Relaxed structures: BaAl

In BaAl, one Al atom in 14 was replaced by Si, Ga or Tl. All runs used one cell of 28 atoms, in which the atoms and the lattice relaxed.

BaAl (R-3m), relaxed in r2SCAN (our DFT code):
{"group": "R-3m", "cell": {"a": 4.578, "c": 28.046}, "sites": [["Al", "6c", 0, 0, 0.3328], ["Ba", "6c", 0, 0, 0.0879]]}

BaAl (R-3m), relaxed in PBEsol (our DFT code):
{"group": "R-3m", "cell": {"a": 4.504, "c": 27.119}, "sites": [["Al", "6c", 0, 0, 0.3324], ["Ba", "6c", 0, 0, 0.09]]}

BaAl (R-3m), relaxed in r2SCAN+SOC (our DFT code):
{"group": "R-3m", "cell": {"a": 4.578, "c": 28.032}, "sites": [["Al", "6c", 0, 0, 0.3328], ["Ba", "6c", 0, 0, 0.0879]]}

BaAl (R-3m), relaxed in PBEsol0 (VASP):
{"group": "R-3m", "cell": {"a": 4.501, "c": 27.148}, "sites": [["Al", "6c", 0, 0, 0.3333], ["Ba", "6c", 0, 0, 0.0899]]}

BaAl (R-3m), relaxed in HSE06 (VASP):
{"group": "R-3m", "cell": {"a": 4.56, "c": 27.765}, "sites": [["Al", "6c", 0, 0, 0.3331], ["Ba", "6c", 0, 0, 0.0887]]}

Si substituting for Al in BaAl (R-3m), 1 in 14, relaxed in r2SCAN (our DFT code):
{"group": "R3", "cell": {"a": 12.025, "c": 27.96}, "sites": [["Al", "3a", 0, 0, 0.0956], ["Al", "9b", 0.0459, 0.8132, 0.7624], ["Al", "9b", 0.0507, 0.8106, 0.428], ["Al", "9b", 0.1428, 0.4265, 0.7614], ["Al", "9b", 0.1436, 0.4271, 0.0955], ["Ba", "3a", 0, 0, 0.3405], ["Ba", "3a", 0, 0, 0.5165], ["Ba", "9b", 0.0479, 0.8091, 0.1835], ["Ba", "9b", 0.0484, 0.8099, 0.0066], ["Ba", "9b", 0.1453, 0.4323, 0.5163], ["Ba", "9b", 0.146, 0.4334, 0.3412], ["Si", "3a", 0, 0, 0.7622]]}

Si substituting for Al in BaAl (R-3m), 1 in 14, relaxed in PBEsol (our DFT code):
{"group": "R3", "cell": {"a": 11.867, "c": 27.133}, "sites": [["Al", "3a", 0, 0, 0.6182], ["Al", "9b", 0.0497, 0.2401, 0.6201], ["Al", "9b", 0.0501, 0.2396, 0.2851], ["Al", "9b", 0.144, 0.7175, 0.9534], ["Al", "9b", 0.1472, 0.7123, 0.6179], ["Ba", "3a", 0, 0, 0.1967], ["Ba", "3a", 0, 0, 0.375], ["Ba", "9b", 0.046, 0.2334, 0.0411], ["Ba", "9b", 0.0466, 0.2352, 0.8634], ["Ba", "9b", 0.1421, 0.7142, 0.1964], ["Ba", "9b", 0.1422, 0.7141, 0.3751], ["Si", "3a", 0, 0, 0.9526]]}

Si substituting for Al in BaAl (R-3m), 1 in 14, relaxed in r2SCAN+SOC (our DFT code):
{"group": "R3", "cell": {"a": 12.025, "c": 27.945}, "sites": [["Al", "3a", 0, 0, 0.3814], ["Al", "9b", 0.0459, 0.8131, 0.0481], ["Al", "9b", 0.0507, 0.8106, 0.7137], ["Al", "9b", 0.1428, 0.4265, 0.0471], ["Al", "9b", 0.1436, 0.4271, 0.3812], ["Ba", "3a", 0, 0, 0.6261], ["Ba", "3a", 0, 0, 0.8023], ["Ba", "9b", 0.048, 0.8091, 0.4693], ["Ba", "9b", 0.0484, 0.81, 0.2923], ["Ba", "9b", 0.1454, 0.4324, 0.802], ["Ba", "9b", 0.146, 0.4334, 0.6269], ["Si", "3a", 0, 0, 0.0479]]}

Si substituting for Al in BaAl (R-3m), 1 in 14, relaxed in HSE06 (VASP):
{"group": "R3", "cell": {"a": 11.977, "c": 27.673}, "sites": [["Al", "3a", 0, 0, 0.476], ["Al", "9b", 0.05, 0.2403, 0.4764], ["Al", "9b", 0.0501, 0.2397, 0.1429], ["Al", "9b", 0.144, 0.7176, 0.8098], ["Al", "9b", 0.1464, 0.7123, 0.4758], ["Ba", "3a", 0, 0, 0.0543], ["Ba", "3a", 0, 0, 0.2317], ["Ba", "9b", 0.0455, 0.2329, 0.8975], ["Ba", "9b", 0.0462, 0.234, 0.7211], ["Ba", "9b", 0.1425, 0.715, 0.0538], ["Ba", "9b", 0.1435, 0.7151, 0.2323], ["Si", "3a", 0, 0, 0.8095]]}

Ga substituting for Al in BaAl (R-3m), 1 in 14, relaxed in r2SCAN (our DFT code):
{"group": "R3", "cell": {"a": 12.077, "c": 28.02}, "sites": [["Al", "3a", 0, 0, 0.3815], ["Al", "9b", 0.0468, 0.8119, 0.0482], ["Al", "9b", 0.0484, 0.8095, 0.7137], ["Al", "9b", 0.1429, 0.4278, 0.0471], ["Al", "9b", 0.1431, 0.4282, 0.3815], ["Ba", "3a", 0, 0, 0.626], ["Ba", "3a", 0, 0, 0.8023], ["Ba", "9b", 0.0472, 0.8089, 0.4691], ["Ba", "9b", 0.0476, 0.8092, 0.293], ["Ba", "9b", 0.1438, 0.43, 0.8018], ["Ba", "9b", 0.1439, 0.4303, 0.6267], ["Ga", "3a", 0, 0, 0.0469]]}

Ga substituting for Al in BaAl (R-3m), 1 in 14, relaxed in PBEsol (our DFT code):
{"group": "R3", "cell": {"a": 11.887, "c": 27.189}, "sites": [["Al", "3a", 0, 0, 0.3821], ["Al", "9b", 0.0466, 0.8124, 0.0485], ["Al", "9b", 0.0484, 0.8093, 0.7133], ["Al", "9b", 0.143, 0.4282, 0.3819], ["Al", "9b", 0.143, 0.4276, 0.0468], ["Ba", "3a", 0, 0, 0.6247], ["Ba", "3a", 0, 0, 0.8037], ["Ba", "9b", 0.0474, 0.8089, 0.4705], ["Ba", "9b", 0.0475, 0.8095, 0.2915], ["Ba", "9b", 0.1435, 0.4298, 0.6249], ["Ba", "9b", 0.1436, 0.4296, 0.8038], ["Ga", "3a", 0, 0, 0.0462]]}

Ga substituting for Al in BaAl (R-3m), 1 in 14, relaxed in r2SCAN+SOC (our DFT code):
{"group": "R3", "cell": {"a": 12.078, "c": 28.007}, "sites": [["Al", "3a", 0, 0, 0.3815], ["Al", "9b", 0.0468, 0.8119, 0.0481], ["Al", "9b", 0.0484, 0.8095, 0.7138], ["Al", "9b", 0.1429, 0.4278, 0.0471], ["Al", "9b", 0.1431, 0.4282, 0.3814], ["Ba", "3a", 0, 0, 0.6261], ["Ba", "3a", 0, 0, 0.8023], ["Ba", "9b", 0.0473, 0.809, 0.4691], ["Ba", "9b", 0.0476, 0.8092, 0.2929], ["Ba", "9b", 0.1439, 0.43, 0.8019], ["Ba", "9b", 0.1439, 0.4303, 0.6267], ["Ga", "3a", 0, 0, 0.0468]]}

Ga substituting for Al in BaAl (R-3m), 1 in 14, relaxed in HSE06 (our DFT code):
{"group": "R3", "cell": {"a": 12.062, "c": 27.84}, "sites": [["Al", "3a", 0, 0, 0.6188], ["Al", "9b", 0.0481, 0.2384, 0.2855], ["Al", "9b", 0.0484, 0.2388, 0.6193], ["Al", "9b", 0.1428, 0.715, 0.9527], ["Al", "9b", 0.1448, 0.7136, 0.6188], ["Ba", "3a", 0, 0, 0.1972], ["Ba", "3a", 0, 0, 0.3743], ["Ba", "9b", 0.0471, 0.2367, 0.0405], ["Ba", "9b", 0.0473, 0.2371, 0.8642], ["Ba", "9b", 0.1426, 0.7141, 0.1971], ["Ba", "9b", 0.1427, 0.7143, 0.3742], ["Ga", "3a", 0, 0, 0.9527]]}

Ga substituting for Al in BaAl (R-3m), 1 in 14, relaxed in PBEsol0 (our DFT code):
{"group": "R3", "cell": {"a": 11.955, "c": 27.479}, "sites": [["Al", "3a", 0, 0, 0.3812], ["Al", "9b", 0.0467, 0.812, 0.0478], ["Al", "9b", 0.0484, 0.8094, 0.7141], ["Al", "9b", 0.143, 0.4277, 0.0475], ["Al", "9b", 0.1431, 0.4282, 0.3811], ["Ba", "3a", 0, 0, 0.6252], ["Ba", "3a", 0, 0, 0.8033], ["Ba", "9b", 0.0476, 0.8094, 0.2919], ["Ba", "9b", 0.0476, 0.8092, 0.4701], ["Ba", "9b", 0.1439, 0.4302, 0.6256], ["Ba", "9b", 0.1439, 0.43, 0.8029], ["Ga", "3a", 0, 0, 0.0474]]}

Tl substituting for Al in BaAl (R-3m), 1 in 14, relaxed in r2SCAN (our DFT code):
{"group": "R3", "cell": {"a": 12.164, "c": 28.032}, "sites": [["Al", "3a", 0, 0, 0.4759], ["Al", "9b", 0.0459, 0.2365, 0.4767], ["Al", "9b", 0.0466, 0.2375, 0.1422], ["Al", "9b", 0.1364, 0.7163, 0.4754], ["Al", "9b", 0.1432, 0.7128, 0.81], ["Ba", "3a", 0, 0, 0.0546], ["Ba", "3a", 0, 0, 0.2308], ["Ba", "9b", 0.0481, 0.2399, 0.8973], ["Ba", "9b", 0.0482, 0.2394, 0.7219], ["Ba", "9b", 0.1438, 0.7152, 0.2312], ["Ba", "9b", 0.1441, 0.7152, 0.0545], ["Tl", "3a", 0, 0, 0.8111]]}

Tl substituting for Al in BaAl (R-3m), 1 in 14, relaxed in PBEsol (our DFT code):
{"group": "R3", "cell": {"a": 11.976, "c": 27.112}, "sites": [["Al", "3a", 0, 0, 0.4755], ["Al", "9b", 0.0456, 0.2364, 0.4772], ["Al", "9b", 0.0471, 0.2377, 0.1418], ["Al", "9b", 0.1366, 0.7162, 0.4747], ["Al", "9b", 0.1436, 0.7131, 0.8105], ["Ba", "3a", 0, 0, 0.0529], ["Ba", "3a", 0, 0, 0.2328], ["Ba", "9b", 0.0483, 0.2402, 0.7198], ["Ba", "9b", 0.0483, 0.2407, 0.8994], ["Ba", "9b", 0.1431, 0.7147, 0.233], ["Ba", "9b", 0.1439, 0.7148, 0.0526], ["Tl", "3a", 0, 0, 0.8117]]}

Tl substituting for Al in BaAl (R-3m), 1 in 14, relaxed in r2SCAN+SOC (our DFT code):
{"group": "R3", "cell": {"a": 12.158, "c": 28.023}, "sites": [["Al", "3a", 0, 0, 0.6188], ["Al", "9b", 0.0461, 0.2367, 0.6195], ["Al", "9b", 0.0468, 0.2376, 0.2852], ["Al", "9b", 0.1368, 0.7161, 0.6183], ["Al", "9b", 0.1432, 0.713, 0.9529], ["Ba", "3a", 0, 0, 0.1976], ["Ba", "3a", 0, 0, 0.3736], ["Ba", "9b", 0.0479, 0.2393, 0.04], ["Ba", "9b", 0.0481, 0.239, 0.8649], ["Ba", "9b", 0.1439, 0.7153, 0.374], ["Ba", "9b", 0.144, 0.7152, 0.1974], ["Tl", "3a", 0, 0, 0.9536]]}

Tl substituting for Al in BaAl (R-3m), 1 in 14, relaxed in HSE06 (our DFT code):
{"group": "R3", "cell": {"a": 12.146, "c": 27.863}, "sites": [["Al", "3a", 0, 0, 0.381], ["Al", "9b", 0.0459, 0.8098, 0.714], ["Al", "9b", 0.0497, 0.8031, 0.048], ["Al", "9b", 0.1424, 0.4292, 0.3813], ["Al", "9b", 0.1426, 0.4302, 0.0474], ["Ba", "3a", 0, 0, 0.626], ["Ba", "3a", 0, 0, 0.8029], ["Ba", "9b", 0.0484, 0.8108, 0.4697], ["Ba", "9b", 0.0486, 0.8106, 0.2922], ["Ba", "9b", 0.1414, 0.4264, 0.626], ["Ba", "9b", 0.1418, 0.4266, 0.8024], ["Tl", "3a", 0, 0, 0.0468]]}

Tl substituting for Al in BaAl (R-3m), 1 in 14, relaxed in PBEsol0 (our DFT code):
{"group": "R3", "cell": {"a": 12.036, "c": 27.509}, "sites": [["Al", "3a", 0, 0, 0.0952], ["Al", "9b", 0.0461, 0.8098, 0.4284], ["Al", "9b", 0.0496, 0.8037, 0.7622], ["Al", "9b", 0.1425, 0.4291, 0.0955], ["Al", "9b", 0.1426, 0.43, 0.7617], ["Ba", "3a", 0, 0, 0.3399], ["Ba", "3a", 0, 0, 0.5177], ["Ba", "9b", 0.0484, 0.8108, 0.1844], ["Ba", "9b", 0.0487, 0.8106, 0.006], ["Ba", "9b", 0.1418, 0.4269, 0.3399], ["Ba", "9b", 0.1421, 0.4269, 0.5171], ["Tl", "3a", 0, 0, 0.7613]]}
